Relaxed structures: SnSb

Films of SnSb with (001) faces were cut to different thicknesses. Each has the bulk's composition, and bare surfaces. The in-plane lattice was held at the bulk's, and all atoms relaxed.

The (001) surface of SnSb (Fm-3m), 6.2 Å film, relaxed in PBE (VASP):
4
Lattice="4.3767 0 0 0 4.3767 0 0 0 16.0943" pbc="T T F"
Sb 2.188 2.188 6.238
Sn 0 0 6.905
Sn 2.188 2.188 9.189
Sb 0 0 9.856

The (001) surface of SnSb (Fm-3m), 9.3 Å film, relaxed in PBE (VASP):
6
Lattice="4.3767 0 0 0 4.3767 0 0 0 19.1886" pbc="T T F"
Sb 2.188 2.188 6.527
Sn 0 0 6.607
Sb 0 0 9.594
Sn 2.188 2.188 9.594
Sn 0 0 12.582
Sb 2.188 2.188 12.662

The (001) surface of SnSb (Fm-3m), 12.4 Å film, relaxed in PBE (VASP):
8
Lattice="4.3767 0 0 0 4.3767 0 0 0 22.2828" pbc="T T F"
Sb 2.188 2.188 6.036
Sn 0 0 6.647
Sn 2.188 2.188 9.023
Sb 0 0 9.62
Sb 2.188 2.188 12.663
Sn 0 0 13.26
Sn 2.188 2.188 15.635
Sb 0 0 16.247

The (001) surface of SnSb (Fm-3m), 15.5 Å film, relaxed in PBE (VASP):
10
Lattice="4.3767 0 0 0 4.3767 0 0 0 25.3771" pbc="T T F"
Sb 2.188 2.188 6.529
Sn 0 0 6.646
Sn 2.188 2.188 9.532
Sb 0 0 9.594
Sn 0 0 12.689
Sb 2.188 2.188 12.689
Sb 0 0 15.783
Sn 2.188 2.188 15.845
Sn 0 0 18.732
Sb 2.188 2.188 18.848
